Relaxed structures: Ba2ScO4

Films of Ba2ScO4 with (001) faces were cut to different thicknesses. Each has the bulk's composition, and bare surfaces. Indices refer to the conventional cell of the ordered crystal (I4/mmm). The in-plane lattice was held at the bulk's, and all atoms relaxed.

Ba2ScO4 (I4/mmm), relaxed in PBEsol:
{"group": "I4/mmm", "cell": {"a": 4.132, "c": 13.176}, "sites": [["Ba", "4e", 0, 0, 0.3572], ["O", "4c", 0, 0.5, 0], ["O", "4e", 0, 0, 0.1605], ["Sc", "2a", 0, 0, 0]]}

Ba2ScO4 (I4/mmm), relaxed in r2SCAN+rVV10:
{"group": "I4/mmm", "cell": {"a": 4.144, "c": 13.297}, "sites": [["Ba", "4e", 0, 0, 0.3568], ["O", "4c", 0, 0.5, 0], ["O", "4e", 0, 0, 0.1599], ["Sc", "2a", 0, 0, 0]]}

The (001) surface of Ba2ScO4 (I4/mmm), 6.6 Å film, relaxed in r2SCAN:
7
Lattice="4.162 0 0 0 4.162 0 0 0 17.23" pbc="T T F"
O 2.081 2.081 6.515
Ba 0 0 6.729
O 2.081 0 8.615
O 0 2.081 8.615
Sc 2.081 2.081 8.615
Ba 0 0 10.501
O 2.081 2.081 10.715

The (001) surface of Ba2ScO4 (I4/mmm), 6.6 Å film, relaxed in PBEsol:
7
Lattice="4.1317 0 0 0 4.1317 0 0 0 17.23" pbc="T T F"
O 2.066 2.066 6.529
Ba 0 0 6.754
O 2.066 0 8.615
O 0 2.066 8.615
Sc 2.066 2.066 8.615
Ba 0 0 10.476
O 2.066 2.066 10.701

The (001) surface of Ba2ScO4 (I4/mmm), 6.6 Å film, relaxed in r2SCAN+rVV10:
7
Lattice="4.1443 0 0 0 4.1443 0 0 0 17.23" pbc="T T F"
O 2.072 2.072 6.516
Ba 0 0 6.729
O 2.072 0 8.615
O 0 2.072 8.615
Sc 2.072 2.072 8.615
Ba 0 0 10.501
O 2.072 2.072 10.714

The (001) surface of Ba2ScO4 (I4/mmm), 13.2 Å film, relaxed in r2SCAN:
14
Lattice="4.162 0 0 0 4.162 0 0 0 23.8181" pbc="T T F"
O 2.081 2.081 6.477
Ba 0 0 6.698
O 2.081 0 8.545
O 0 2.081 8.545
Sc 2.081 2.081 8.579
Ba 0 0 10.489
O 2.081 2.081 10.708
O 0 0 13.11
Ba 2.081 2.081 13.329
Sc 0 0 15.239
O 2.081 0 15.273
O 0 2.081 15.273
Ba 2.081 2.081 17.12
O 0 0 17.341

The (001) surface of Ba2ScO4 (I4/mmm), 13.2 Å film, relaxed in PBEsol:
14
Lattice="4.1317 0 0 0 4.1317 0 0 0 23.8181" pbc="T T F"
O 2.066 2.066 6.533
Ba 0 0 6.766
O 2.066 0 8.584
O 0 2.066 8.584
Sc 2.066 2.066 8.619
Ba 0 0 10.507
O 2.066 2.066 10.737
O 0 0 13.081
Ba 2.066 2.066 13.311
Sc 0 0 15.199
O 2.066 0 15.234
O 0 2.066 15.234
Ba 2.066 2.066 17.052
O 0 0 17.286

The (001) surface of Ba2ScO4 (I4/mmm), 13.2 Å film, relaxed in r2SCAN+rVV10:
14
Lattice="4.1443 0 0 0 4.1443 0 0 0 23.8181" pbc="T T F"
O 2.072 2.072 6.488
Ba 0 0 6.709
O 2.072 0 8.557
O 0 2.072 8.557
Sc 2.072 2.072 8.591
Ba 0 0 10.497
O 2.072 2.072 10.716
O 0 0 13.102
Ba 2.072 2.072 13.321
Sc 0 0 15.227
O 2.072 0 15.261
O 0 2.072 15.261
Ba 2.072 2.072 17.109
O 0 0 17.33

The (001) surface of Ba2ScO4 (I4/mmm), 19.8 Å film, relaxed in r2SCAN:
21
Lattice="4.162 0 0 0 4.162 0 0 0 30.4061" pbc="T T F"
O 2.081 2.081 6.434
Ba 0 0 6.655
O 2.081 0 8.501
O 0 2.081 8.501
Sc 2.081 2.081 8.533
Ba 0 0 10.451
O 2.081 2.081 10.659
O 0 0 13.07
Ba 2.081 2.081 13.299
Sc 0 0 15.203
O 2.081 0 15.203
O 0 2.081 15.203
Ba 2.081 2.081 17.107
O 0 0 17.336
O 2.081 2.081 19.747
Ba 0 0 19.956
O 2.081 0 21.905
O 0 2.081 21.905
Sc 2.081 2.081 21.873
Ba 0 0 23.752
O 2.081 2.081 23.972

The (001) surface of Ba2ScO4 (I4/mmm), 19.8 Å film, relaxed in PBEsol:
21
Lattice="4.1317 0 0 0 4.1317 0 0 0 30.4061" pbc="T T F"
O 2.066 2.066 6.531
Ba 0 0 6.767
O 2.066 0 8.582
O 0 2.066 8.582
Sc 2.066 2.066 8.621
Ba 0 0 10.512
O 2.066 2.066 10.73
O 0 0 13.084
Ba 2.066 2.066 13.325
Sc 0 0 15.203
O 2.066 0 15.203
O 0 2.066 15.203
Ba 2.066 2.066 17.081
O 0 0 17.323
O 2.066 2.066 19.676
Ba 0 0 19.894
O 2.066 0 21.824
O 0 2.066 21.824
Sc 2.066 2.066 21.785
Ba 0 0 23.639
O 2.066 2.066 23.875

The (001) surface of Ba2ScO4 (I4/mmm), 19.8 Å film, relaxed in r2SCAN+rVV10:
21
Lattice="4.1443 0 0 0 4.1443 0 0 0 30.4061" pbc="T T F"
O 2.072 2.072 6.459
Ba 0 0 6.68
O 2.072 0 8.526
O 0 2.072 8.526
Sc 2.072 2.072 8.561
Ba 0 0 10.471
O 2.072 2.072 10.681
O 0 0 13.073
Ba 2.072 2.072 13.303
Sc 0 0 15.203
O 2.072 0 15.203
O 0 2.072 15.203
Ba 2.072 2.072 17.103
O 0 0 17.333
O 2.072 2.072 19.725
Ba 0 0 19.935
Sc 2.072 2.072 21.845
O 2.072 0 21.88
O 0 2.072 21.88
Ba 0 0 23.726
O 2.072 2.072 23.947
